Orthorhombic Pd3AlPb2I2 from first principles

The starting structure is that of Pd5AlI2 (I4/mmm), with 2/5 of the Pd replaced by Pb in one ordered arrangement.

How was it computed?
Structure relaxed by rev-vdW-DF2 in the program VASP.

Computing times, on virtual CPUs of a shared server
Method | k-points | One run
rev-vdW-DF2 (VASP) | 9×9×9 | 2.5 min on 8 CPUs
r2SCAN+rVV10 (VASP) | 9×9×9 | 5.8 min on 4 CPUs
One run is the wall time to compute the 8-atom cell from scratch, at fixed geometry with those k-points, plus any analysis of its bands, orbitals and charges, which differs between methods.

A machine-learned potential finds that this structure, once disturbed, distorts and gains at least 76 meV per atom. The density of states is a broadened average over interpolated bands, and can be 20% or more from the value at the Fermi level itself. The formation energy's elemental references include the I2 molecule.

Where are the atoms?
{"space_group": "Imm2 (No. 44)", "abc_angstrom": [4.108, 4.463, 23.014], "angles": [90, 90, 90], "sites": [["Al", "2a", 0, 0, 0.4751], ["Pd", "2b", 0, 0.5, 0.0562], ["Pd", "2b", 0.5, 0, 0.4071], ["Pd", "2b", 0, 0.5, 0.4128], ["I", "2a", 0, 0, 0.2153], ["I", "2a", 0, 0, 0.8285], ["Pb", "2b", 0.5, 0, 0.1138], ["Pb", "2a", 0, 0, 0.9912]]}

What does the calculation predict?
Method | Formation energy (eV/atom) | Volume per atom (Å³) | Density of states at E_F (states/eV per atom)
rev-vdW-DF2 | −0.328 | 26.37 | 0.33

It has no band gap in rev-vdW-DF2.